Relaxed structures: InGa6N7

A uniaxial stress strained InGa6N7 along [1-100]. Positive strain is tensile. Indices refer to the conventional cell of the ordered crystal (R3m). The atoms and the rest of the lattice relaxed, so that the only stress is the imposed one.

InGa6N7 (R3m), -0.5% uniaxial strain along [1-100], relaxed in r2SCAN (VASP):
{"group": "Cm", "cell": {"a": 5.571, "b": 3.239, "c": 18.69, "beta": 95.89}, "sites": [["Ga", "2a", 0.0695, 0.5, 0.7084], ["Ga", "2a", 0.1437, 0, 0.4299], ["Ga", "2a", 0.2172, 0.5, 0.1517], ["Ga", "2a", 0.2831, 0, 0.8479], ["Ga", "2a", 0.3566, 0.5, 0.5691], ["Ga", "2a", 0.4303, 0, 0.2908], ["In", "2a", 0.0002, 0, 0.9992], ["N", "2a", 0.0343, 0.5, 0.6037], ["N", "2a", 0.1081, 0, 0.3253], ["N", "2a", 0.1826, 0.5, 0.0483], ["N", "2a", 0.2473, 0, 0.743], ["N", "2a", 0.3214, 0.5, 0.4644], ["N", "2a", 0.3949, 0, 0.1861], ["N", "2a", 0.4608, 0.5, 0.8822]]}

InGa6N7 (R3m), -0.5% uniaxial strain along [1-100], relaxed in PBEsol (VASP):
{"group": "Cm", "cell": {"a": 5.558, "b": 3.231, "c": 18.646, "beta": 95.89}, "sites": [["Ga", "2a", 0.0696, 0.5, 0.7092], ["Ga", "2a", 0.1434, 0, 0.4307], ["Ga", "2a", 0.2171, 0.5, 0.1521], ["Ga", "2a", 0.2827, 0, 0.8484], ["Ga", "2a", 0.3565, 0.5, 0.57], ["Ga", "2a", 0.4303, 0, 0.2914], ["In", "2a", 0.4998, 0.5, 0.0011], ["N", "2a", 0.0395, 0, 0.1179], ["N", "2a", 0.105, 0.5, 0.814], ["N", "2a", 0.1787, 0, 0.5355], ["N", "2a", 0.2525, 0.5, 0.257], ["N", "2a", 0.3174, 0, 0.9517], ["N", "2a", 0.3918, 0.5, 0.6747], ["N", "2a", 0.4657, 0, 0.3962]]}

InGa6N7 (R3m), -1% uniaxial strain along [1-100], relaxed in r2SCAN (VASP):
{"group": "Cm", "cell": {"a": 5.543, "b": 3.245, "c": 18.708, "beta": 96.06}, "sites": [["Ga", "2a", 0.0698, 0.5, 0.7084], ["Ga", "2a", 0.144, 0, 0.4299], ["Ga", "2a", 0.217, 0.5, 0.1516], ["Ga", "2a", 0.2835, 0, 0.8478], ["Ga", "2a", 0.3567, 0.5, 0.5691], ["Ga", "2a", 0.4303, 0, 0.2908], ["In", "2a", 0.0006, 0, 0.9991], ["N", "2a", 0.0341, 0.5, 0.6037], ["N", "2a", 0.1078, 0, 0.3253], ["N", "2a", 0.1823, 0.5, 0.0484], ["N", "2a", 0.2473, 0, 0.743], ["N", "2a", 0.3213, 0.5, 0.4645], ["N", "2a", 0.3944, 0, 0.1861], ["N", "2a", 0.4608, 0.5, 0.8822]]}

InGa6N7 (R3m), -1% uniaxial strain along [1-100], relaxed in PBEsol (VASP):
{"group": "Cm", "cell": {"a": 5.53, "b": 3.237, "c": 18.665, "beta": 96.05}, "sites": [["Ga", "2a", 0.0694, 0.5, 0.7093], ["Ga", "2a", 0.1432, 0, 0.4307], ["Ga", "2a", 0.217, 0.5, 0.1521], ["Ga", "2a", 0.2825, 0, 0.8484], ["Ga", "2a", 0.3563, 0.5, 0.57], ["Ga", "2a", 0.4301, 0, 0.2915], ["In", "2a", 0.4993, 0.5, 0.0012], ["N", "2a", 0.0398, 0, 0.1179], ["N", "2a", 0.1052, 0.5, 0.814], ["N", "2a", 0.1789, 0, 0.5354], ["N", "2a", 0.2527, 0.5, 0.257], ["N", "2a", 0.3176, 0, 0.9517], ["N", "2a", 0.3921, 0.5, 0.6747], ["N", "2a", 0.4658, 0, 0.3962]]}

InGa6N7 (R3m), -1.5% uniaxial strain along [1-100], relaxed in r2SCAN (VASP):
{"group": "Cm", "cell": {"a": 5.515, "b": 3.251, "c": 18.726, "beta": 96.22}, "sites": [["Ga", "2a", 0.0695, 0.5, 0.7093], ["Ga", "2a", 0.1432, 0, 0.4309], ["Ga", "2a", 0.2166, 0.5, 0.1522], ["Ga", "2a", 0.2828, 0, 0.8484], ["Ga", "2a", 0.3559, 0.5, 0.5701], ["Ga", "2a", 0.4296, 0, 0.2917], ["In", "2a", 0.4989, 0.5, 0.001], ["N", "2a", 0.0397, 0, 0.1177], ["N", "2a", 0.1058, 0.5, 0.8138], ["N", "2a", 0.179, 0, 0.5355], ["N", "2a", 0.2526, 0.5, 0.257], ["N", "2a", 0.3179, 0, 0.9515], ["N", "2a", 0.3924, 0.5, 0.6746], ["N", "2a", 0.4661, 0, 0.3963]]}

InGa6N7 (R3m), -1.5% uniaxial strain along [1-100], relaxed in PBEsol (VASP):
{"group": "Cm", "cell": {"a": 5.502, "b": 3.244, "c": 18.684, "beta": 96.22}, "sites": [["Ga", "2a", 0.0693, 0.5, 0.7093], ["Ga", "2a", 0.143, 0, 0.4308], ["Ga", "2a", 0.2169, 0.5, 0.1522], ["Ga", "2a", 0.2823, 0, 0.8485], ["Ga", "2a", 0.3561, 0.5, 0.57], ["Ga", "2a", 0.4299, 0, 0.2915], ["In", "2a", 0.4988, 0.5, 0.0013], ["N", "2a", 0.0401, 0, 0.1179], ["N", "2a", 0.1054, 0.5, 0.8139], ["N", "2a", 0.1792, 0, 0.5354], ["N", "2a", 0.253, 0.5, 0.2569], ["N", "2a", 0.3177, 0, 0.9516], ["N", "2a", 0.3923, 0.5, 0.6746], ["N", "2a", 0.4661, 0, 0.3961]]}

InGa6N7 (R3m), -1.5% uniaxial strain along [1-100], other dimensions held, relaxed in r2SCAN (VASP):
{"group": "Cm", "cell": {"a": 5.515, "b": 3.233, "c": 18.668, "beta": 95.65}, "sites": [["Ga", "2a", 0.069, 0.5, 0.7083], ["Ga", "2a", 0.1441, 0, 0.4299], ["Ga", "2a", 0.2188, 0.5, 0.1516], ["Ga", "2a", 0.2822, 0, 0.8477], ["Ga", "2a", 0.3561, 0.5, 0.5691], ["Ga", "2a", 0.4315, 0, 0.2908], ["In", "2a", 0.0027, 0, 0.9989], ["N", "2a", 0.033, 0.5, 0.6038], ["N", "2a", 0.1082, 0, 0.3254], ["N", "2a", 0.1833, 0.5, 0.0485], ["N", "2a", 0.2459, 0, 0.743], ["N", "2a", 0.3208, 0.5, 0.4646], ["N", "2a", 0.3956, 0, 0.1863], ["N", "2a", 0.4588, 0.5, 0.8822]]}

InGa6N7 (R3m), -1.5% uniaxial strain along [1-100], other dimensions held, relaxed in PBEsol (VASP):
{"group": "Cm", "cell": {"a": 5.502, "b": 3.225, "c": 18.625, "beta": 95.65}, "sites": [["Ga", "2a", 0.0691, 0.5, 0.7084], ["Ga", "2a", 0.144, 0, 0.43], ["Ga", "2a", 0.2191, 0.5, 0.1516], ["Ga", "2a", 0.2817, 0, 0.8478], ["Ga", "2a", 0.3565, 0.5, 0.5692], ["Ga", "2a", 0.4315, 0, 0.2907], ["In", "2a", 0.0027, 0, 0.9986], ["N", "2a", 0.0332, 0.5, 0.6038], ["N", "2a", 0.1082, 0, 0.3254], ["N", "2a", 0.1834, 0.5, 0.0485], ["N", "2a", 0.2458, 0, 0.7431], ["N", "2a", 0.3207, 0.5, 0.4646], ["N", "2a", 0.3958, 0, 0.1862], ["N", "2a", 0.4582, 0.5, 0.8821]]}
